Relaxed structures: ScInAl2N4

Hydrostatic pressure was applied to ScInAl2N4. The atoms and the lattice relaxed at each pressure.

ScInAl2N4 (P3m1), at 1.5 GPa, relaxed in PBEsol:
{"group": "P3m1", "cell": {"a": 3.298, "c": 10.601}, "sites": [["Al", "1a", 0, 0, 0.5159], ["Al", "1b", "1/3", "2/3", 0.742], ["In", "1b", "1/3", "2/3", 0.2606], ["N", "1a", 0, 0, 0.1797], ["N", "1a", 0, 0, 0.6938], ["N", "1b", "1/3", "2/3", 0.4676], ["N", "1b", "1/3", "2/3", 0.918], ["Sc", "1a", 0, 0, 0.9824]]}

ScInAl2N4 (P3m1), at 3 GPa, relaxed in PBEsol:
{"group": "P3m1", "cell": {"a": 3.288, "c": 10.57}, "sites": [["Al", "1a", 0, 0, 0.5158], ["Al", "1b", "1/3", "2/3", 0.7418], ["In", "1b", "1/3", "2/3", 0.2608], ["N", "1a", 0, 0, 0.1797], ["N", "1a", 0, 0, 0.6939], ["N", "1b", "1/3", "2/3", 0.4677], ["N", "1b", "1/3", "2/3", 0.9179], ["Sc", "1a", 0, 0, 0.9824]]}

ScInAl2N4 (P3m1), at 4.5 GPa, relaxed in PBEsol:
{"group": "P3m1", "cell": {"a": 3.279, "c": 10.541}, "sites": [["Al", "1a", 0, 0, 0.5158], ["Al", "1b", "1/3", "2/3", 0.7417], ["In", "1b", "1/3", "2/3", 0.2609], ["N", "1a", 0, 0, 0.1797], ["N", "1a", 0, 0, 0.6939], ["N", "1b", "1/3", "2/3", 0.4678], ["N", "1b", "1/3", "2/3", 0.9178], ["Sc", "1a", 0, 0, 0.9824]]}
